Relaxed structures: GaAlN2

The Al and Ga atoms of GaAlN2 were arranged in different patterns on the sites that they share. All patterns used one cell of 16 atoms with 8 of these sites, and the atoms and the lattice relaxed.

GaAlN2 (P3m1), P3m1 order with 25% unlike pairs, relaxed in PBEsol (VASP):
{"group": "P3m1", "cell": {"a": 3.147, "c": 10.182}, "sites": [["Al", "1a", 0, 0, 0.753], ["Al", "1c", "2/3", "1/3", 0.9968], ["Ga", "1a", 0, 0, 0.2477], ["Ga", "1c", "2/3", "1/3", 0.5036], ["N", "1a", 0, 0, 0.4399], ["N", "1a", 0, 0, 0.9394], ["N", "1c", "2/3", "1/3", 0.1833], ["N", "1c", "2/3", "1/3", 0.6963]]}

GaAlN2 (P3m1), P3m1 order with 38% unlike pairs, relaxed in PBEsol (VASP):
{"group": "P3m1", "cell": {"a": 3.146, "c": 20.373}, "sites": [["Al", "1a", 0, 0, 0.1241], ["Al", "1a", 0, 0, 0.3743], ["Al", "1a", 0, 0, 0.6243], ["Al", "1c", "2/3", "1/3", 0.0022], ["Ga", "1a", 0, 0, 0.8768], ["Ga", "1c", "2/3", "1/3", 0.2487], ["Ga", "1c", "2/3", "1/3", 0.4987], ["Ga", "1c", "2/3", "1/3", 0.7489], ["N", "1a", 0, 0, 0.0309], ["N", "1a", 0, 0, 0.2811], ["N", "1a", 0, 0, 0.5311], ["N", "1a", 0, 0, 0.7808], ["N", "1c", "2/3", "1/3", 0.1524], ["N", "1c", "2/3", "1/3", 0.4025], ["N", "1c", "2/3", "1/3", 0.6526], ["N", "1c", "2/3", "1/3", 0.909]]}

GaAlN2 (P3m1), P3m1 order with 12% unlike pairs, relaxed in PBEsol (VASP):
{"group": "P3m1", "cell": {"a": 3.147, "c": 20.352}, "sites": [["Al", "1a", 0, 0, 0.1264], ["Al", "1a", 0, 0, 0.3704], ["Al", "1c", "2/3", "1/3", 0.0045], ["Al", "1c", "2/3", "1/3", 0.2484], ["Ga", "1a", 0, 0, 0.6232], ["Ga", "1a", 0, 0, 0.879], ["Ga", "1c", "2/3", "1/3", 0.4952], ["Ga", "1c", "2/3", "1/3", 0.7511], ["N", "1a", 0, 0, 0.0332], ["N", "1a", 0, 0, 0.2771], ["N", "1a", 0, 0, 0.527], ["N", "1a", 0, 0, 0.7828], ["N", "1c", "2/3", "1/3", 0.1551], ["N", "1c", "2/3", "1/3", 0.3987], ["N", "1c", "2/3", "1/3", 0.6549], ["N", "1c", "2/3", "1/3", 0.9112]]}
